Relaxed structures: InSb

In InSb, every In atom was replaced by Al or Ga. Each began in the structure of InSb, and the atoms and the lattice relaxed within its symmetry.

InSb (Cmcm), relaxed in PBE (CP2K):
{"group": "Cmcm", "cell": {"a": 6.149, "b": 6.262, "c": 18.625}, "sites": [["In", "4c", 0, 0.0663, 0.25], ["In", "8f", 0, 0.4437, 0.0899], ["Sb", "4c", 0, 0.439, 0.75], ["Sb", "8f", 0, 0.056, 0.5757]]}

AlSb (Cmcm), relaxed in PBE (CP2K):
{"group": "Cmcm", "cell": {"a": 5.712, "b": 6.004, "c": 16.618}, "sites": [["Al", "4c", 0, 0.0358, 0.25], ["Al", "8f", 0, 0.3811, 0.0815], ["Sb", "4c", 0, 0.488, 0.75], ["Sb", "8f", 0, 0.1244, 0.5814]]}

GaSb (Cmcm), relaxed in PBEsol (VASP) (doubtful):
{"group": "Cmcm", "cell": {"a": 5.644, "b": 6.104, "c": 15.775}, "sites": [["Ga", "4c", 0, 0.119, 0.25], ["Ga", "8f", 0, 0.3738, 0.0736], ["Sb", "4c", 0, 0.4253, 0.75], ["Sb", "8f", 0, 0.1149, 0.5893]]}

GaSb (Cmcm), held on the lattice of InSb, relaxed in PBEsol (VASP):
{"group": "Cmcm", "cell": {"a": 6.021, "b": 6.234, "c": 17.277}, "sites": [["Ga", "4c", 0, 0.0447, 0.25], ["Ga", "8f", 0, 0.4331, 0.084], ["Sb", "4c", 0, 0.4878, 0.75], ["Sb", "8f", 0, 0.0929, 0.5782]]}
